Relaxed structures: AlAsSiS

In AlAsSiS, every As atom was replaced by P or Sb. Each began in the structure of AlAsSiS, and the atoms and the lattice relaxed within its symmetry.

AlAsSiS (P3m1), relaxed in r2SCAN+rVV10 (VASP):
{"group": "P3m1", "cell": {"a": 3.639, "c": 7.871}, "sites": [["Al", "1a", 0, 0, 0.9833], ["As", "1b", "1/3", "2/3", 0.4317], ["S", "1c", "2/3", "1/3", 0.8595], ["Si", "1a", 0, 0, 0.2918]]}

AlPSiS (P3m1), relaxed in r2SCAN+D3(BJ) (VASP):
{"group": "P3m1", "cell": {"a": 3.544, "c": 7.769}, "sites": [["Al", "1a", 0, 0, 0.9858], ["P", "1b", "1/3", "2/3", 0.4268], ["S", "1c", "2/3", "1/3", 0.8546], ["Si", "1a", 0, 0, 0.299]]}

AlPSiS (P3m1), relaxed in r2SCAN+rVV10 (VASP):
{"group": "P3m1", "cell": {"a": 3.551, "c": 7.798}, "sites": [["Al", "1a", 0, 0, 0.986], ["P", "1b", "1/3", "2/3", 0.4265], ["S", "1c", "2/3", "1/3", 0.855], ["Si", "1a", 0, 0, 0.2988]]}

AlSbSiS (P3m1), relaxed in r2SCAN+rVV10 (VASP):
{"group": "P3m1", "cell": {"a": 3.819, "c": 8.098}, "sites": [["Al", "1a", 0, 0, 0.9802], ["S", "1c", "2/3", "1/3", 0.8718], ["Sb", "1b", "1/3", "2/3", 0.4364], ["Si", "1a", 0, 0, 0.2779]]}

AlPSiS (P3m1), held on the lattice of AlAsSiS, relaxed in r2SCAN+D3(BJ) (VASP):
{"group": "P3m1", "cell": {"a": 3.633, "c": 7.846}, "sites": [["Al", "1a", 0, 0, 0.9867], ["P", "1b", "1/3", "2/3", 0.4198], ["S", "1c", "2/3", "1/3", 0.8628], ["Si", "1a", 0, 0, 0.2969]]}

AlPSiS (P3m1), held on the lattice of AlAsSiS, relaxed in rev-vdW-DF2 (VASP):
{"group": "P3m1", "cell": {"a": 3.66, "c": 7.804}, "sites": [["Al", "1a", 0, 0, 0.9849], ["P", "1b", "1/3", "2/3", 0.4253], ["S", "1c", "2/3", "1/3", 0.8576], ["Si", "1a", 0, 0, 0.2985]]}

AlPSiS (P3m1), held on the lattice of AlAsSiS, relaxed in r2SCAN+rVV10 (VASP):
{"group": "P3m1", "cell": {"a": 3.64, "c": 7.87}, "sites": [["Al", "1a", 0, 0, 0.9869], ["P", "1b", "1/3", "2/3", 0.4196], ["S", "1c", "2/3", "1/3", 0.8631], ["Si", "1a", 0, 0, 0.2967]]}
